Relaxed structures: GeSi7

One point defect at a time was put into GeSi7: Si vacancy (site 6 of 7); Si-on-Ge antisite. The perfect cell has 32 atoms. Its lattice was held, and the atoms relaxed.

A neutral Si vacancy (site 6 of 7) in GeSi7 (Pmn21), 32-atom cell, relaxed in r2SCAN (VASP):
31
Lattice="-3.866 0 -5.4621 3.866 0 -5.4621 0 -15.4587 0" pbc="T T T"
Si 0.112 -10.748 -8.347
Si 0.007 -6.858 -8.247
Si -0.007 -2.939 -8.179
Ge -0.049 -14.368 -8.088
Si 0.047 -8.837 -6.948
Si 0.006 -4.912 -6.858
Si -0.01 -0.97 -6.842
Si -0.102 -12.391 -6.682
Si -1.933 -9.094 -5.61
Si 1.933 -12.517 -5.492
Si 1.933 -8.77 -5.52
Si -1.933 -4.952 -5.482
Si 1.933 -4.894 -5.48
Ge 1.933 -0.971 -5.431
Ge -1.933 -0.813 -5.379
Si -1.933 -11.725 -5.039
Si -1.933 -7.022 -4.188
Si 1.933 -14.421 -4.111
Si 1.933 -10.657 -4.094
Si 1.933 -6.844 -4.143
Si 1.933 -2.968 -4.093
Si -1.933 -2.937 -4.089
Si -1.933 -14.1 -4.022
Si -0.112 -10.748 -2.885
Si -0.007 -6.858 -2.785
Si 0.007 -2.939 -2.717
Ge 0.049 -14.368 -2.626
Si -0.047 -8.837 -1.486
Si -0.006 -4.912 -1.396
Si 0.01 -0.97 -1.38
Si 0.102 -12.391 -1.22

A neutral Si vacancy (site 6 of 7) in GeSi7 (Pmn21), 32-atom cell, relaxed in PBEsol (GPAW):
31
Lattice="-3.8724 0 -5.4668 3.8724 0 -5.4668 0 -15.4666 0" pbc="T T T"
Si 0.138 -10.796 -8.392
Si 0.012 -6.877 -8.267
Si -0.006 -2.946 -8.193
Ge -0.055 -14.357 -8.085
Si 0.051 -8.872 -6.982
Si 0.005 -4.927 -6.879
Si -0.015 -0.973 -6.855
Si -0.152 -12.385 -6.653
Si -1.936 -9.106 -5.621
Si 1.936 -12.523 -5.516
Si 1.936 -8.797 -5.538
Si -1.936 -4.955 -5.492
Si 1.936 -4.908 -5.493
Ge 1.936 -0.972 -5.442
Ge -1.936 -0.787 -5.372
Si -1.936 -11.565 -4.793
Si -1.936 -7.031 -4.221
Si 1.936 -6.864 -4.166
Si 1.936 -14.422 -4.119
Si 1.936 -10.676 -4.093
Si 1.936 -2.98 -4.106
Si -1.936 -2.938 -4.106
Si -1.936 -14.064 -4.029
Si -0.138 -10.796 -2.925
Si -0.012 -6.877 -2.8
Si 0.006 -2.946 -2.726
Ge 0.055 -14.357 -2.618
Si -0.051 -8.872 -1.515
Si -0.005 -4.927 -1.412
Si 0.015 -0.973 -1.388
Si 0.152 -12.385 -1.186

A neutral Si-on-Ge antisite in GeSi7 (Pmn21), 32-atom cell, relaxed in r2SCAN (VASP):
32
Lattice="-3.866 0 -5.4621 3.866 0 -5.4621 0 -15.4587 0" pbc="T T T"
Ge 0 -14.482 -8.2
Si 0 -10.606 -8.192
Si 0 -6.766 -8.19
Si 0 -2.927 -8.194
Si -0.001 -12.518 -6.815
Si -0.001 -8.687 -6.819
Si -0.001 -4.845 -6.818
Si 0.025 -1.002 -6.841
Si -1.933 -12.525 -5.465
Si 1.933 -12.538 -5.465
Si -1.933 -8.691 -5.458
Si 1.933 -8.691 -5.459
Si -1.933 -4.853 -5.46
Si 1.933 -4.839 -5.46
Ge -1.933 -0.987 -5.468
Si 1.933 -0.986 -5.468
Si -1.933 -14.458 -4.131
Si 1.933 -14.491 -4.144
Si -1.933 -10.61 -4.086
Si 1.933 -10.616 -4.088
Si -1.933 -6.771 -4.087
Si 1.933 -6.765 -4.089
Si -1.933 -2.945 -4.079
Si 1.933 -2.911 -4.092
Ge 0 -14.482 -2.738
Si 0 -10.606 -2.729
Si 0 -6.766 -2.728
Si 0 -2.927 -2.732
Si 0.001 -12.518 -1.353
Si 0.001 -8.687 -1.357
Si 0.001 -4.845 -1.356
Si -0.025 -1.002 -1.379

A neutral Si-on-Ge antisite in GeSi7 (Pmn21), 32-atom cell, relaxed in PBEsol (GPAW):
32
Lattice="-3.8724 0 -5.4668 3.8724 0 -5.4668 0 -15.4666 0" pbc="T T T"
Ge 0 -14.489 -8.207
Si 0 -10.608 -8.199
Si 0 -6.769 -8.197
Si 0 -2.933 -8.202
Si -0.001 -12.519 -6.819
Si -0.001 -8.69 -6.823
Si -0.002 -4.849 -6.823
Si 0.028 -1.008 -6.848
Si -1.936 -12.525 -5.47
Si 1.936 -12.541 -5.47
Si -1.936 -8.694 -5.464
Si 1.936 -8.694 -5.464
Si -1.936 -4.858 -5.465
Si 1.936 -4.842 -5.465
Ge -1.936 -0.989 -5.473
Si 1.936 -0.989 -5.473
Si 1.936 -14.498 -4.152
Si -1.936 -14.461 -4.137
Si -1.936 -10.612 -4.087
Si 1.936 -10.62 -4.09
Si -1.936 -6.775 -4.089
Si 1.936 -6.768 -4.091
Si -1.936 -2.951 -4.08
Si 1.936 -2.914 -4.095
Ge 0 -14.489 -2.74
Si 0 -10.608 -2.733
Si 0 -6.769 -2.731
Si 0 -2.933 -2.735
Si 0.001 -12.519 -1.353
Si 0.001 -8.69 -1.356
Si 0.002 -4.849 -1.356
Si -0.028 -1.008 -1.381
